Relaxed structures: CaMgNiGe2

In CaMgNiGe2, one Ca atom in 5 was replaced by Sc, Sr or Zr. All runs used one cell of 25 atoms, in which the atoms and the lattice relaxed.

CaMgNiGe2 (I-4m2), relaxed in r2SCAN+SOC:
{"group": "I-4m2", "cell": {"a": 4.112, "c": 10.934}, "sites": [["Ca", "2a", 0, 0, 0], ["Ge", "4e", 0, 0, 0.3868], ["Mg", "2c", 0, 0.5, 0.25], ["Ni", "2d", 0, 0.5, 0.75]]}

CaMgNiGe2 (I-4m2), relaxed in HSE06:
{"group": "I-4m2", "cell": {"a": 4.117, "c": 10.974}, "sites": [["Ca", "2a", 0, 0, 0], ["Ge", "4e", 0, 0, 0.3881], ["Mg", "2c", 0, 0.5, 0.25], ["Ni", "2d", 0, 0.5, 0.75]]}

Sc substituting for Ca in CaMgNiGe2 (I-4m2), 1 in 5, relaxed in r2SCAN:
{"group": "I-4", "cell": {"a": 9.079, "c": 10.967}, "sites": [["Ca", "8g", 0.0975, 0.6992, 0.4991], ["Ge", "4e", 0, 0, 0.3876], ["Ge", "8g", 0.0966, 0.7057, 0.8874], ["Ge", "8g", 0.0981, 0.7071, 0.1104], ["Mg", "2d", 0, 0.5, 0.75], ["Mg", "8g", 0.1009, 0.2024, 0.2524], ["Ni", "2c", 0, 0.5, 0.25], ["Ni", "8g", 0.1007, 0.1976, 0.7517], ["Sc", "2a", 0, 0, 0]]}

Sc substituting for Ca in CaMgNiGe2 (I-4m2), 1 in 5, relaxed in PBEsol:
{"group": "I-4", "cell": {"a": 9.003, "c": 10.951}, "sites": [["Ca", "8g", 0.0975, 0.699, 0.4993], ["Ge", "4e", 0, 0, 0.3879], ["Ge", "8g", 0.097, 0.7059, 0.8874], ["Ge", "8g", 0.0976, 0.7075, 0.1098], ["Mg", "2d", 0, 0.5, 0.75], ["Mg", "8g", 0.1009, 0.2029, 0.2529], ["Ni", "2c", 0, 0.5, 0.25], ["Ni", "8g", 0.1006, 0.1976, 0.7512], ["Sc", "2a", 0, 0, 0]]}

Sc substituting for Ca in CaMgNiGe2 (I-4m2), 1 in 5, relaxed in r2SCAN+SOC:
{"group": "I-4", "cell": {"a": 9.078, "c": 10.967}, "sites": [["Ca", "8g", 0.0975, 0.6992, 0.4991], ["Ge", "4e", 0, 0, 0.3876], ["Ge", "8g", 0.0966, 0.7057, 0.8874], ["Ge", "8g", 0.0981, 0.7071, 0.1104], ["Mg", "2d", 0, 0.5, 0.75], ["Mg", "8g", 0.1009, 0.2024, 0.2524], ["Ni", "2c", 0, 0.5, 0.25], ["Ni", "8g", 0.1007, 0.1975, 0.7517], ["Sc", "2a", 0, 0, 0]]}

Sc substituting for Ca in CaMgNiGe2 (I-4m2), 1 in 5, relaxed in HSE06:
{"group": "I-4", "cell": {"a": 9.082, "c": 11.014}, "sites": [["Ca", "8g", 0.0967, 0.6988, 0.4991], ["Ge", "4e", 0, 0, 0.3886], ["Ge", "8g", 0.0964, 0.7067, 0.888], ["Ge", "8g", 0.0983, 0.709, 0.1089], ["Mg", "2d", 0, 0.5, 0.75], ["Mg", "8g", 0.1007, 0.2033, 0.253], ["Ni", "2c", 0, 0.5, 0.25], ["Ni", "8g", 0.1007, 0.1975, 0.7518], ["Sc", "2a", 0, 0, 0]]}

Sr substituting for Ca in CaMgNiGe2 (I-4m2), 1 in 5, relaxed in r2SCAN:
{"group": "I-4", "cell": {"a": 9.262, "c": 10.937}, "sites": [["Ca", "8g", 0.1008, 0.7008, 0.5007], ["Ge", "4e", 0, 0, 0.386], ["Ge", "8g", 0.0997, 0.6963, 0.114], ["Ge", "8g", 0.1026, 0.6972, 0.8861], ["Mg", "2d", 0, 0.5, 0.75], ["Mg", "8g", 0.1001, 0.2002, 0.2497], ["Ni", "2c", 0, 0.5, 0.25], ["Ni", "8g", 0.0993, 0.2005, 0.7487], ["Sr", "2a", 0, 0, 0]]}

Sr substituting for Ca in CaMgNiGe2 (I-4m2), 1 in 5, relaxed in PBEsol:
{"group": "I-4", "cell": {"a": 9.183, "c": 10.912}, "sites": [["Ca", "8g", 0.1007, 0.7007, 0.5007], ["Ge", "4e", 0, 0, 0.3864], ["Ge", "8g", 0.0998, 0.6965, 0.1137], ["Ge", "8g", 0.1024, 0.6973, 0.8865], ["Mg", "2d", 0, 0.5, 0.75], ["Mg", "8g", 0.1, 0.2, 0.2496], ["Ni", "2c", 0, 0.5, 0.25], ["Ni", "8g", 0.0994, 0.2005, 0.7491], ["Sr", "2a", 0, 0, 0]]}

Sr substituting for Ca in CaMgNiGe2 (I-4m2), 1 in 5, relaxed in r2SCAN+SOC:
{"group": "I-4", "cell": {"a": 9.265, "c": 10.928}, "sites": [["Ca", "8g", 0.1007, 0.7008, 0.5007], ["Ge", "4e", 0, 0, 0.3859], ["Ge", "8g", 0.0997, 0.6963, 0.1141], ["Ge", "8g", 0.1026, 0.6972, 0.886], ["Mg", "2d", 0, 0.5, 0.75], ["Mg", "8g", 0.1001, 0.2002, 0.2497], ["Ni", "2c", 0, 0.5, 0.25], ["Ni", "8g", 0.0993, 0.2006, 0.7487], ["Sr", "2a", 0, 0, 0]]}

Sr substituting for Ca in CaMgNiGe2 (I-4m2), 1 in 5, relaxed in HSE06:
{"group": "I-4", "cell": {"a": 9.272, "c": 10.968}, "sites": [["Ca", "8g", 0.1009, 0.7009, 0.5008], ["Ge", "4e", 0, 0, 0.3874], ["Ge", "8g", 0.0994, 0.6959, 0.1128], ["Ge", "8g", 0.1027, 0.6971, 0.8874], ["Mg", "2d", 0, 0.5, 0.75], ["Mg", "8g", 0.1001, 0.2001, 0.2496], ["Ni", "2c", 0, 0.5, 0.25], ["Ni", "8g", 0.0992, 0.2006, 0.7486], ["Sr", "2a", 0, 0, 0]]}

Zr substituting for Ca in CaMgNiGe2 (I-4m2), 1 in 5, relaxed in r2SCAN:
{"group": "I-4", "cell": {"a": 9.057, "c": 10.951}, "sites": [["Ca", "8g", 0.0975, 0.6995, 0.4993], ["Ge", "4e", 0, 0, 0.3877], ["Ge", "8g", 0.0963, 0.7075, 0.1096], ["Ge", "8g", 0.0969, 0.7063, 0.8869], ["Mg", "2d", 0, 0.5, 0.75], ["Mg", "8g", 0.1013, 0.2032, 0.2534], ["Ni", "2c", 0, 0.5, 0.25], ["Ni", "8g", 0.1007, 0.1951, 0.7536], ["Zr", "2a", 0, 0, 0]]}

Zr substituting for Ca in CaMgNiGe2 (I-4m2), 1 in 5, relaxed in PBEsol:
{"group": "I-4", "cell": {"a": 8.979, "c": 10.936}, "sites": [["Ca", "8g", 0.0976, 0.6991, 0.4996], ["Ge", "4e", 0, 0, 0.3881], ["Ge", "8g", 0.0958, 0.7081, 0.1088], ["Ge", "8g", 0.0975, 0.7066, 0.8867], ["Mg", "2d", 0, 0.5, 0.75], ["Mg", "8g", 0.1012, 0.2041, 0.2541], ["Ni", "2c", 0, 0.5, 0.25], ["Ni", "8g", 0.1007, 0.1953, 0.753], ["Zr", "2a", 0, 0, 0]]}

Zr substituting for Ca in CaMgNiGe2 (I-4m2), 1 in 5, relaxed in r2SCAN+SOC:
{"group": "I-4", "cell": {"a": 9.056, "c": 10.951}, "sites": [["Ca", "8g", 0.0975, 0.6995, 0.4993], ["Ge", "4e", 0, 0, 0.3878], ["Ge", "8g", 0.0964, 0.7075, 0.1096], ["Ge", "8g", 0.0969, 0.7064, 0.8869], ["Mg", "2d", 0, 0.5, 0.75], ["Mg", "8g", 0.1013, 0.2031, 0.2534], ["Ni", "2c", 0, 0.5, 0.25], ["Ni", "8g", 0.1007, 0.1951, 0.7536], ["Zr", "2a", 0, 0, 0]]}

Zr substituting for Ca in CaMgNiGe2 (I-4m2), 1 in 5, relaxed in HSE06:
{"group": "I-4", "cell": {"a": 9.055, "c": 11.0}, "sites": [["Ca", "8g", 0.0967, 0.6993, 0.4995], ["Ge", "4e", 0, 0, 0.3887], ["Ge", "8g", 0.0961, 0.7095, 0.1079], ["Ge", "8g", 0.0968, 0.7076, 0.8874], ["Mg", "2d", 0, 0.5, 0.75], ["Mg", "8g", 0.101, 0.2042, 0.2542], ["Ni", "2c", 0, 0.5, 0.25], ["Ni", "8g", 0.1011, 0.1952, 0.7537], ["Zr", "2a", 0, 0, 0]]}
